Relaxed structures: Fe3Co5Pt2

In Fe3Co5Pt2, one Co atom in 20 (8-fold site) was replaced by Ni, Ga or Ir. All runs used one cell of 40 atoms, in which the atoms and the lattice relaxed.

Ni substituting for Co (8-fold site) in Fe3Co5Pt2 (P4/mmm), 1 in 20, spin-polarized, relaxed in PBE:
{"group": "I4mm", "cell": {"a": 5.597, "c": 31.436}, "sites": [["Co", "2a", 0, 0, 0.0461], ["Co", "2a", 0, 0, 0.1364], ["Co", "2a", 0, 0, 0.2499], ["Co", "2a", 0, 0, 0.3637], ["Co", "2a", 0, 0, 0.546], ["Co", "2a", 0, 0, 0.6365], ["Co", "2a", 0, 0, 0.75], ["Co", "2a", 0, 0, 0.8634], ["Co", "2a", 0, 0, 0.9542], ["Co", "4b", 0, 0.5, 0.0461], ["Co", "4b", 0, 0.5, 0.1365], ["Co", "4b", 0, 0.5, 0.25], ["Co", "4b", 0, 0.5, 0.3636], ["Co", "4b", 0, 0.5, 0.4542], ["Fe", "8c", 0.2483, 0.2483, 0.907], ["Fe", "8c", 0.2496, 0.2496, 0.0003], ["Fe", "8c", 0.25, 0.25, 0.5928], ["Ni", "2a", 0, 0, 0.4528], ["Pt", "8c", 0.2498, 0.2498, 0.3063], ["Pt", "8c", 0.25, 0.25, 0.6937]]}

Ga substituting for Co (8-fold site) in Fe3Co5Pt2 (P4/mmm), 1 in 20, spin-polarized, relaxed in PBE:
{"group": "I4mm", "cell": {"a": 5.594, "c": 31.588}, "sites": [["Co", "2a", 0, 0, 0.0469], ["Co", "2a", 0, 0, 0.1365], ["Co", "2a", 0, 0, 0.2496], ["Co", "2a", 0, 0, 0.3629], ["Co", "2a", 0, 0, 0.5466], ["Co", "2a", 0, 0, 0.6367], ["Co", "2a", 0, 0, 0.7498], ["Co", "2a", 0, 0, 0.8629], ["Co", "2a", 0, 0, 0.9535], ["Co", "4b", 0, 0.5, 0.0468], ["Co", "4b", 0, 0.5, 0.1367], ["Co", "4b", 0, 0.5, 0.2498], ["Co", "4b", 0, 0.5, 0.3629], ["Co", "4b", 0, 0.5, 0.4539], ["Fe", "8c", 0.2463, 0.2463, 0.0013], ["Fe", "8c", 0.2471, 0.2471, 0.9061], ["Fe", "8c", 0.2499, 0.2499, 0.5932], ["Ga", "2a", 0, 0, 0.4538], ["Pt", "8c", 0.2498, 0.2498, 0.3058], ["Pt", "8c", 0.25, 0.25, 0.1937]]}

Ir substituting for Co (8-fold site) in Fe3Co5Pt2 (P4/mmm), 1 in 20, spin-polarized, relaxed in PBE:
{"group": "I4mm", "cell": {"a": 5.619, "c": 31.497}, "sites": [["Co", "2a", 0, 0, 0.0477], ["Co", "2a", 0, 0, 0.1368], ["Co", "2a", 0, 0, 0.2495], ["Co", "2a", 0, 0, 0.3632], ["Co", "2a", 0, 0, 0.5465], ["Co", "2a", 0, 0, 0.6369], ["Co", "2a", 0, 0, 0.7497], ["Co", "2a", 0, 0, 0.8618], ["Co", "2a", 0, 0, 0.9539], ["Co", "4b", 0, 0.5, 0.0471], ["Co", "4b", 0, 0.5, 0.1369], ["Co", "4b", 0, 0.5, 0.2496], ["Co", "4b", 0, 0.5, 0.3625], ["Co", "4b", 0, 0.5, 0.454], ["Fe", "8c", 0.2449, 0.2449, 0.0016], ["Fe", "8c", 0.2452, 0.2452, 0.9057], ["Fe", "8c", 0.2494, 0.2494, 0.5936], ["Ir", "2a", 0, 0, 0.454], ["Pt", "8c", 0.2493, 0.2493, 0.3055], ["Pt", "8c", 0.25, 0.25, 0.6937]]}
